Relaxed structures: Ti3Fe

One point defect at a time was put into Ti3Fe: Ti vacancy (15-fold site); Ti vacancy (14-fold site); Fe interstitial. The perfect cell has 24 atoms. Its lattice was held, and the atoms relaxed.

Ti3Fe (Cmcm), relaxed in r2SCAN:
{"group": "Cmcm", "cell": {"a": 2.951, "b": 10.083, "c": 8.284}, "sites": [["Fe", "4c", 0, 0.2373, 0.75], ["Ti", "4c", 0, 0.069, 0.25], ["Ti", "8f", 0, 0.3651, 0.0588]]}

Ti3Fe (Cmcm), relaxed in PBEsol:
{"group": "Cmcm", "cell": {"a": 2.938, "b": 9.946, "c": 8.19}, "sites": [["Fe", "4c", 0, 0.2366, 0.75], ["Ti", "4c", 0, 0.0685, 0.25], ["Ti", "8f", 0, 0.3647, 0.0564]]}

A neutral Ti vacancy (15-fold site) in Ti3Fe (Cmcm), 24-atom cell, relaxed in r2SCAN (doubtful: the result may have an error that comes from the set-up or the analysis):
{"group": "Amm2", "cell": {"a": 8.284, "b": 8.852, "c": 10.083}, "sites": [["Fe", "2a", 0, 0, 0.0935], ["Fe", "2b", 0.5, 0, 0.5743], ["Fe", "4d", 0, 0.1678, 0.5965], ["Fe", "4e", 0.5, 0.1665, 0.0762], ["Ti", "2a", 0, 0, 0.4024], ["Ti", "4c", 0.1901, 0, 0.699], ["Ti", "4c", 0.3137, 0, 0.9652], ["Ti", "4d", 0, 0.1696, 0.9015], ["Ti", "4e", 0.5, 0.1554, 0.7644], ["Ti", "8f", 0.1926, 0.1652, 0.1953], ["Ti", "8f", 0.3116, 0.1664, 0.4695]]}

A neutral Ti vacancy (15-fold site) in Ti3Fe (Cmcm), 24-atom cell, relaxed in PBEsol (doubtful: the result may have an error that comes from the set-up or the analysis):
{"group": "Amm2", "cell": {"a": 8.19, "b": 8.815, "c": 9.946}, "sites": [["Fe", "2a", 0, 0, 0.0947], ["Fe", "2b", 0.5, 0, 0.5752], ["Fe", "4d", 0, 0.1683, 0.5973], ["Fe", "4e", 0.5, 0.1653, 0.0745], ["Ti", "2a", 0, 0, 0.4022], ["Ti", "4c", 0.1919, 0, 0.6983], ["Ti", "4c", 0.3106, 0, 0.9649], ["Ti", "4d", 0, 0.1695, 0.9007], ["Ti", "4e", 0.5, 0.1578, 0.765], ["Ti", "8f", 0.1952, 0.1645, 0.1955], ["Ti", "8f", 0.3094, 0.1664, 0.4699]]}

A neutral Ti vacancy (14-fold site) in Ti3Fe (Cmcm), 24-atom cell, relaxed in r2SCAN (doubtful: the result may have an error that comes from the set-up or the analysis):
23
Lattice="4.4262 -5.0414 0 -4.4262 -5.0414 0 0 0 -8.2839" pbc="T T T"
Ti 0.014 -6.34 -7.829
Ti 2.936 -6.34 -7.829
Fe 1.475 -7.52 -6.359
Fe -1.521 -7.455 -6.282
Fe 0.046 -2.413 -6.282
Ti -0.07 -9.343 -6.117
Ti 1.475 -4.372 -6.123
Ti -1.405 -4.302 -6.117
Ti -0.008 -6.483 -4.661
Ti 2.958 -6.483 -4.661
Ti -2.951 -6.417 -4.664
Ti -2.951 -3.681 -3.63
Ti -0.014 -3.671 -3.629
Ti 2.965 -3.671 -3.629
Ti 1.475 -5.745 -2.152
Fe 1.475 -2.545 -2.172
Ti -1.352 -5.708 -2.09
Ti -0.123 -0.667 -2.09
Fe 0.004 -7.72 -1.965
Fe -1.479 -2.679 -1.965
Ti 0.051 -3.623 -0.461
Ti 2.9 -3.623 -0.461
Ti -2.951 -3.79 -0.422

A neutral Ti vacancy (14-fold site) in Ti3Fe (Cmcm), 24-atom cell, relaxed in PBEsol (doubtful: the result may have an error that comes from the set-up or the analysis):
23
Lattice="4.4076 -4.9732 0 -4.4076 -4.9732 0 0 0 -8.1897" pbc="T T T"
Ti 0.032 -6.272 -7.759
Ti 2.906 -6.272 -7.759
Fe 1.469 -7.415 -6.246
Fe -1.525 -7.308 -6.233
Fe 0.056 -2.335 -6.233
Ti -0.08 -9.219 -6.059
Ti -1.389 -4.245 -6.059
Ti 1.469 -4.316 -6.045
Ti 0 -6.381 -4.587
Ti 2.939 -6.381 -4.587
Ti -2.938 -6.324 -4.604
Ti -2.938 -3.62 -3.604
Ti -0.009 -3.605 -3.613
Ti 2.947 -3.605 -3.613
Ti 1.469 -5.656 -2.137
Ti -1.353 -5.635 -2.077
Fe 1.469 -2.529 -2.13
Ti -0.116 -0.661 -2.077
Fe 0.008 -7.64 -1.926
Fe -1.478 -2.667 -1.926
Ti -2.938 -3.808 -0.411
Ti 0.064 -3.572 -0.432
Ti 2.875 -3.572 -0.432

A neutral Fe interstitial in Ti3Fe (Cmcm), 24-atom cell, relaxed in r2SCAN:
{"group": "C2/m", "cell": {"a": 10.083, "b": 8.852, "c": 8.284, "beta": 90.0}, "sites": [["Fe", "2a", 0, 0, 0], ["Fe", "4i", 0.2264, 0, 0.755], ["Fe", "8j", 0.2366, 0.3357, 0.7349], ["Ti", "4i", 0.074, 0, 0.2709], ["Ti", "4i", 0.1312, 0.5, 0.5527], ["Ti", "4i", 0.1313, 0.5, 0.9376], ["Ti", "8j", 0.0765, 0.3401, 0.2483], ["Ti", "8j", 0.1346, 0.1687, 0.5594], ["Ti", "8j", 0.1408, 0.1867, 0.9453]]}

A neutral Fe interstitial in Ti3Fe (Cmcm), 24-atom cell, relaxed in PBEsol:
{"group": "C2/m", "cell": {"a": 9.946, "b": 8.815, "c": 8.19, "beta": 90.0}, "sites": [["Fe", "2a", 0, 0, 0], ["Fe", "4i", 0.226, 0, 0.758], ["Fe", "8j", 0.236, 0.3361, 0.7373], ["Ti", "4i", 0.0735, 0, 0.273], ["Ti", "4i", 0.1312, 0.5, 0.9405], ["Ti", "4i", 0.1333, 0.5, 0.5503], ["Ti", "8j", 0.0754, 0.3404, 0.2525], ["Ti", "8j", 0.1352, 0.169, 0.5583], ["Ti", "8j", 0.1398, 0.1878, 0.9473]]}
